Relaxed structures: Cd4HgSTe4

Films of Cd4HgSTe4 with (11-20) faces were cut to different thicknesses. Each has the bulk's composition, and bare surfaces. Indices refer to the conventional cell of the ordered crystal (R3m). The in-plane lattice was held at the bulk's, and all atoms relaxed.

Cd4HgSTe4 (R3m), relaxed in HSE06:
{"group": "R3m", "cell": {"a": 4.548, "c": 55.695}, "sites": [["Cd", "3a", 0, 0, 0.1952], ["Cd", "3a", 0, 0, 0.4023], ["Cd", "3a", 0, 0, 0.8047], ["Cd", "3a", 0, 0, 0.9999], ["Hg", "3a", 0, 0, 0.5975], ["S", "3a", 0, 0, 0.1494], ["Te", "3a", 0, 0, 0.3515], ["Te", "3a", 0, 0, 0.5467], ["Te", "3a", 0, 0, 0.7538], ["Te", "3a", 0, 0, 0.949]]}

The (11-20) surface of Cd4HgSTe4 (R3m), 4.5 Å film, relaxed in HSE06:
20
Lattice="18.7499 0.001 0 -1.1038 7.8002 0 0 0 15.2509" pbc="T T F"
Te 12.258 0.08 6.162
Te 4.611 1.952 6.199
Te 15.58 3.254 6.161
Te 0.153 6.503 6.167
S 7.914 4.9 6.727
Hg 14.722 0.816 7.238
Cd 18.032 4.07 7.229
Cd 2.61 7.314 7.217
Cd 7.08 2.622 7.289
Cd 10.235 5.546 7.361
Cd 10.787 1.646 7.89
Cd 18.584 0.17 8.022
Cd 3.162 3.414 8.034
Hg 14.17 4.716 8.013
Cd 6.528 6.522 7.962
S 8.466 1 8.523
Te 0.704 2.603 9.084
Te 11.706 3.98 9.088
Te 4.059 5.853 9.052
Te 15.028 7.154 9.09

The (11-20) surface of Cd4HgSTe4 (R3m), 4.5 Å film, relaxed in PBEsol:
20
Lattice="18.5471 -0.0002 0 -1.0923 7.7196 0 0 0 15.2509" pbc="T T F"
Te 12.12 0.072 6.163
Te 4.564 1.93 6.195
Te 15.421 3.22 6.151
Te 0.153 6.441 6.162
S 7.821 4.846 6.695
Hg 14.566 0.808 7.249
Cd 17.838 4.034 7.243
Cd 2.58 7.242 7.235
Cd 7.005 2.589 7.304
Cd 10.116 5.484 7.373
Cd 10.662 1.625 7.878
Cd 6.459 6.449 7.947
Cd 18.384 0.175 8.008
Cd 3.126 3.382 8.015
Hg 14.019 4.668 8.002
S 8.368 0.986 8.556
Te 0.699 2.581 9.088
Te 11.574 3.932 9.088
Te 4.018 5.79 9.056
Te 14.874 7.08 9.1

The (11-20) surface of Cd4HgSTe4 (R3m), 4.5 Å film, relaxed in r2SCAN:
20
Lattice="18.7348 -0.0001 0 -1.1033 7.7973 0 0 0 15.2509" pbc="T T F"
Te 15.576 3.244 6.14
Te 12.251 0.068 6.155
Te 4.607 1.954 6.194
Te 0.15 6.505 6.16
S 7.911 4.893 6.722
Cd 18.01 4.077 7.239
Cd 2.599 7.321 7.232
Hg 14.715 0.811 7.252
Cd 7.07 2.62 7.303
Cd 10.227 5.544 7.378
Cd 10.779 1.645 7.873
Cd 6.518 6.518 7.947
Cd 18.562 0.178 8.012
Cd 3.151 3.423 8.019
Hg 14.164 4.709 7.999
S 8.462 0.994 8.529
Te 0.702 2.607 9.091
Te 11.7 3.967 9.096
Te 4.056 5.852 9.057
Te 15.024 7.143 9.11

The (11-20) surface of Cd4HgSTe4 (R3m), 6.8 Å film, relaxed in HSE06:
30
Lattice="18.7499 0.001 0 -1.1038 7.8002 0 0 0 17.5017" pbc="T T F"
Te 11.939 0.342 6.243
Te 15.415 3.479 6.212
Te 0.006 6.682 6.23
Te 4.599 2.034 6.253
S 7.796 4.947 6.672
Hg 14.556 0.924 6.904
Cd 18.047 4.083 6.875
Cd 2.634 7.276 6.875
Cd 10.176 5.56 6.961
Cd 7.192 2.564 7.085
S 8.374 1.024 8.751
Cd 10.957 1.309 8.751
Te 0.753 2.615 8.751
Cd 3.616 2.968 8.751
Te 11.698 4.067 8.751
Hg 14.612 4.383 8.751
Te 4.074 5.793 8.751
Cd 6.902 6.167 8.751
Te 14.959 7.251 8.751
Cd -0.938 7.611 8.751
Cd 7.192 2.564 10.417
Cd 10.176 5.56 10.54
Hg 14.556 0.924 10.597
Cd 18.047 4.083 10.627
Cd 2.634 7.276 10.627
S 7.796 4.947 10.829
Te 4.599 2.034 11.249
Te 11.939 0.342 11.258
Te 15.415 3.479 11.29
Te 0.006 6.682 11.272

The (11-20) surface of Cd4HgSTe4 (R3m), 6.8 Å film, relaxed in PBEsol:
30
Lattice="18.5471 -0.0002 0 -1.0923 7.7196 0 0 0 17.5017" pbc="T T F"
Te 15.25 3.451 6.213
Te -0.003 6.629 6.239
Te 11.796 0.338 6.256
Te 4.545 2.02 6.263
S 7.697 4.897 6.67
Hg 14.393 0.921 6.946
Cd 17.844 4.058 6.93
Cd 2.594 7.214 6.932
Cd 10.055 5.507 7.025
Cd 7.104 2.54 7.141
S 8.293 0.987 8.751
Cd 10.85 1.267 8.751
Te 0.76 2.579 8.751
Cd 3.592 2.919 8.751
Te 11.591 4 8.751
Hg 14.477 4.323 8.751
Te 4.042 5.717 8.751
Cd 6.843 6.093 8.751
Te 14.818 7.164 8.751
Cd -0.907 7.52 8.751
Cd 7.104 2.54 10.361
Cd 10.055 5.507 10.477
Hg 14.393 0.921 10.556
Cd 17.844 4.058 10.572
Cd 2.594 7.214 10.569
S 7.697 4.897 10.831
Te 11.796 0.338 11.246
Te 4.545 2.02 11.239
Te 15.25 3.451 11.288
Te -0.003 6.629 11.263

The (11-20) surface of Cd4HgSTe4 (R3m), 6.8 Å film, relaxed in r2SCAN:
30
Lattice="18.7348 -0.0001 0 -1.1033 7.7973 0 0 0 17.5017" pbc="T T F"
Te 11.91 0.341 6.237
Te 4.595 2.034 6.246
Te 15.407 3.476 6.19
Te 0.001 6.687 6.224
S 7.786 4.946 6.668
Hg 14.525 0.925 6.926
Cd 18.028 4.093 6.896
Cd 2.621 7.283 6.902
Cd 10.164 5.56 6.995
Cd 7.178 2.57 7.11
S 8.369 1.012 8.751
Cd 10.951 1.303 8.751
Te 0.761 2.613 8.751
Cd 3.627 2.956 8.751
Te 11.711 4.057 8.751
Hg 14.659 4.343 8.751
Te 4.078 5.784 8.751
Cd 6.906 6.167 8.751
Te 14.953 7.238 8.751
Cd -0.931 7.604 8.751
Cd 7.178 2.57 10.392
Cd 10.164 5.56 10.506
Hg 14.525 0.925 10.575
Cd 18.028 4.093 10.605
Cd 2.621 7.283 10.6
S 7.786 4.946 10.833
Te 11.91 0.341 11.264
Te 4.595 2.034 11.256
Te 15.407 3.476 11.312
Te 0.001 6.687 11.278

The (11-20) surface of Cd4HgSTe4 (R3m), 9.0 Å film, relaxed in HSE06:
40
Lattice="18.7499 0.001 0 -1.1038 7.8002 0 0 0 19.7526" pbc="T T F"
Te 11.974 0.312 6.143
Te 15.406 3.444 6.103
Te 0.069 6.652 6.116
Te 4.642 2.02 6.177
S 7.778 4.945 6.775
Hg 14.541 0.938 6.987
Cd 17.969 4.139 6.952
Cd 2.63 7.324 6.977
Cd 10.14 5.624 7.099
Cd 7.124 2.584 7.296
Hg 14.402 4.55 8.447
Cd 10.91 1.371 8.528
Cd 3.463 3.082 8.489
Cd -1 7.705 8.483
Cd 6.864 6.24 8.725
Te 0.66 2.676 8.822
Te 14.944 7.307 8.826
S 8.371 1.053 8.866
Te 11.604 4.101 8.877
Te 4.043 5.844 8.86
Te 12.156 0.201 10.876
Te 4.595 1.944 10.893
Te 15.496 3.407 10.927
S 7.819 4.954 10.886
Te 0.108 6.576 10.93
Cd 7.416 2.34 11.028
Cd 10.358 5.271 11.225
Hg 14.954 0.65 11.305
Cd -0.448 3.805 11.27
Cd 2.911 6.982 11.264
Cd 6.573 6.484 12.457
Cd 10.692 1.724 12.654
Cd 18.521 0.239 12.801
Cd 3.182 3.424 12.775
Hg 13.989 4.838 12.766
S 8.33 1.045 12.978
Te 0.621 2.752 13.637
Te 11.422 4.212 13.61
Te 4.09 5.92 13.575
Te 14.854 7.344 13.65

The (11-20) surface of Cd4HgSTe4 (R3m), 9.0 Å film, relaxed in PBEsol:
40
Lattice="18.5471 -0.0002 0 -1.0923 7.7196 0 0 0 19.7526" pbc="T T F"
Te 15.241 3.415 6.111
Te 0.071 6.591 6.135
Te 11.834 0.301 6.163
Te 4.595 2.001 6.198
S 7.675 4.897 6.79
Hg 14.375 0.94 7.033
Cd 17.761 4.116 7.014
Cd 2.592 7.263 7.048
Cd 10.013 5.577 7.18
Cd 7.032 2.566 7.369
Cd 10.799 1.341 8.535
Cd 3.428 3.04 8.494
Hg 14.262 4.496 8.461
Cd -0.975 7.619 8.491
Cd 6.795 6.171 8.749
Te 0.655 2.645 8.845
Te 14.796 7.232 8.849
S 8.287 1.028 8.89
Te 11.488 4.043 8.904
Te 4.002 5.772 8.888
Te 12.034 0.183 10.848
Te 4.548 1.912 10.864
Te 15.342 3.372 10.904
S 7.741 4.888 10.863
Te 0.109 6.505 10.908
Cd 7.341 2.311 11.004
Cd 10.253 5.201 11.218
Hg 14.808 0.636 11.292
Cd -0.429 3.76 11.262
Cd 2.882 6.899 11.259
Cd 6.486 6.426 12.383
Cd 10.559 1.717 12.572
Cd 18.307 0.256 12.739
Cd 3.138 3.403 12.704
Hg 13.829 4.8 12.72
S 8.222 1.038 12.962
Te 0.617 2.732 13.618
Te 11.288 4.161 13.59
Te 4.049 5.861 13.555
Te 14.695 7.275 13.642

The (11-20) surface of Cd4HgSTe4 (R3m), 9.0 Å film, relaxed in r2SCAN:
40
Lattice="18.7348 -0.0001 0 -1.1033 7.7973 0 0 0 19.7526" pbc="T T F"
Te 11.956 0.305 6.135
Te 15.402 3.429 6.071
Te 0.07 6.651 6.109
Te 4.642 2.017 6.17
S 7.765 4.944 6.775
Hg 14.516 0.938 7.019
Cd 17.941 4.15 6.977
Cd 2.616 7.334 7.01
Cd 10.121 5.632 7.139
Cd 7.106 2.593 7.331
Hg 14.401 4.555 8.406
Cd 10.906 1.36 8.523
Cd 3.465 3.075 8.482
Cd -0.992 7.698 8.478
Cd 6.864 6.24 8.732
Te 0.662 2.673 8.827
Te 14.941 7.304 8.85
S 8.368 1.046 8.876
Te 11.602 4.088 8.886
Te 4.044 5.837 8.868
Te 12.153 0.19 10.867
Te 4.596 1.938 10.885
Te 15.493 3.405 10.903
S 7.817 4.945 10.877
Te 0.11 6.572 10.926
Cd 7.416 2.341 11.02
Cd 10.354 5.259 11.229
Hg 14.952 0.657 11.347
Cd -0.44 3.799 11.275
Cd 2.913 6.974 11.27
Cd 6.554 6.492 12.422
Cd 10.673 1.733 12.613
Cd 3.168 3.435 12.743
Hg 13.965 4.836 12.734
Cd 18.493 0.251 12.776
S 8.317 1.046 12.977
Te 0.622 2.753 13.644
Te 11.404 4.204 13.618
Te 4.09 5.916 13.582
Te 14.85 7.327 13.682
